Computed properties of CoRh2Zn (P4/mmm)

CoRh2Zn was modelled from IrRh2Zn (Cmmm) by replacing Ir by Co.

How was it computed?
We optimised the atoms and lattice with plane-wave PBEsol in our DFT code, keeping the symmetry. For comparison we relaxed it with the hybrid HSE06 (our DFT code) and the machine-learned potential MACE-MPA-0.

Computing times, on virtual CPUs of a shared Intel Xeon server
Method | k-points | One run
PBEsol (our DFT code) | 9×9×14 | 2.3 min on 1 CPU
r2SCAN (our DFT code) | 9×9×14 | 1.9 min on 1 CPU
SCAN+rVV10 (VASP) | 9×9×14 | not given
HSE06 (our DFT code) | 7×7×11 | 2.2 min on 6 CPUs
MACE-MPA-0 | n/a | under 1 s on 1 CPU
One run is the wall time to compute the 4-atom cell from scratch, at fixed geometry with those k-points, plus any analysis of its bands, orbitals and charges, which differs between methods.

The cell's proportions changed by 42% as it relaxed. A machine-learned potential finds that this structure, once disturbed, distorts and gains at least 9 meV per atom. PBEsol: This metal's phonons change too much with the k-mesh or smearing to give. HSE06 tends to make a metal's bands too wide and its moments too large, so a GGA is often nearer to measurement. The density of states is a broadened average over interpolated bands, and can be 20% or more from the value at the Fermi level itself. Bulk CoRh2Zn was computed with parallel spins. At its relaxed geometry under PBEsol, one antiparallel start ends within 15 meV per magnetic atom, so the true order is left open.

Where are the atoms?
The crystal is tetragonal (P4/mmm). Its primitive cell in fractional coordinates:
a, b, c = 4.229, 4.229, 2.861 Å; α, β, γ = 90°, 90°, 90°
Zn 0 0 0.5
Rh 0 0.5 0
Rh 0.5 0 0
Co 0.5 0.5 0.5

What does the calculation predict?
Property | Method and value
Formation energy (eV/atom) | PBEsol gives −0.062, HSE06 gives −0.461, MACE-MPA-0 gives −0.085
Spin moment per atom (μB) | PBEsol gives 0.76, HSE06 gives 0.94
Volume per atom (Å³) | PBEsol gives 12.79, HSE06 gives 13.27, MACE-MPA-0 gives 13.42
Bulk modulus (GPa) | PBEsol gives 210, MACE-MPA-0 gives 187
Density of states at E_F (states/eV per atom) | PBEsol gives 1.28, HSE06 gives 0.29

It has no band gap in PBEsol, and the states at the Fermi level are mainly Co d and Rh d. It has none in HSE06 either.

What is known of its stability?
At 0 K, MACE-MPA-0 finds it unstable, with imaginary vibration at the zone centre (down to 33i cm⁻¹).